Trigonal MnCdZnO3 from first principles

This crystal was derived from MgCdZnO3 (P-3m1; itself made from MgZn2O3 by substitution) by replacing Mg by Mn.

Method
The geometry is from r2SCAN (our DFT code, 500 eV cutoff) under symmetry constraints. Values from PBEsol (our DFT code) follow a separate relaxation.

Computing times, on virtual CPUs of a shared AMD EPYC server
Method | k-points | One run
r2SCAN (our DFT code) | 11×11×2 | 78 s on 1 CPU
PBEsol (our DFT code) | 11×11×2 | 54 s on 1 CPU
r2SCAN+rVV10 (our DFT code) | 11×11×2 | 51 s on 1 CPU
HSE06 (our DFT code) | 10×10×2 | 50 s on 8 CPUs
HSE06 (VASP) | 10×10×2 | not given
PBEsol+DMFT (w2dynamics) | 14×14×2 | not given
One run is the wall time to compute the 12-atom cell from scratch, at fixed geometry with those k-points, plus any analysis of its bands, orbitals and charges, which differs between methods. HSE06 (VASP) takes its exact exchange from every second k-point along each axis. DMFT's k-points and times are for primitive cells, which can have fewer atoms, and one run covers its bands and all the iterations of its loop.

r2SCAN often misses the gap of magnetic compounds like this one. The formation energy's elemental references include antiferromagnetic fcc Mn. The density of states is a broadened average over interpolated bands, and can be 20% or more from the value at the Fermi level itself. Bulk MnCdZnO3 was computed with parallel spins. At its relaxed geometry under PBEsol, the lower of two antiparallel starts ends about 50 meV per magnetic atom lower, so the moment, gap and stability given are not the ground state's.

Structure
data_MnCdZnO3
_symmetry_space_group_name_H-M 'P-3m1'
_symmetry_Int_Tables_number 164
_cell_length_a 3.155
_cell_length_b 3.155
_cell_length_c 15.558
_cell_angle_alpha 90
_cell_angle_beta 90
_cell_angle_gamma 120
loop_
_atom_site_label
_atom_site_fract_x
_atom_site_fract_y
_atom_site_fract_z
O1 0.3333 0.6667 0.081
O2 0.6667 0.3333 0.4207
O3 0 0 0.2324
Mn1 0 0 0
Mn2 0 0 0.5
Zn1 0.6667 0.3333 0.1578
Cd1 0.3333 0.6667 0.3262

Properties
Formation energy (eV/atom): r2SCAN gives −1.521, PBEsol gives −1.181
Spin moment per atom (μB): r2SCAN gives 0.83, PBEsol gives 0.82
Volume per atom (Å³): r2SCAN gives 11.18, PBEsol gives 11.06
Density of states within 0.4 eV of E_F (states/eV per atom): r2SCAN gives 0.22, PBEsol gives 0.26

It has no band gap in r2SCAN, and the states at the Fermi level are mainly Mn d and O p. VdW-DF2 in the program VASP disagrees on the volume per atom, giving 12.35 Å³. Dynamical mean-field theory (PBEsol+DMFT in w2dynamics; U = 6.8 eV and J = 0.76 eV on Mn d; a static U of 8 eV on O p) describes the paramagnet at 600 K. Such results depend on U and J, and a gap is typically 0.6 eV off. The paramagnet is an insulator, whose gap is set by a wide band with few states. It has a gap of about 1.5 eV and unscreened d moments of up to 4.8 μB.

Stability
At 0 K, r2SCAN finds no imaginary vibration at the zone centre, though PBEsol finds it unstable in this magnetic order.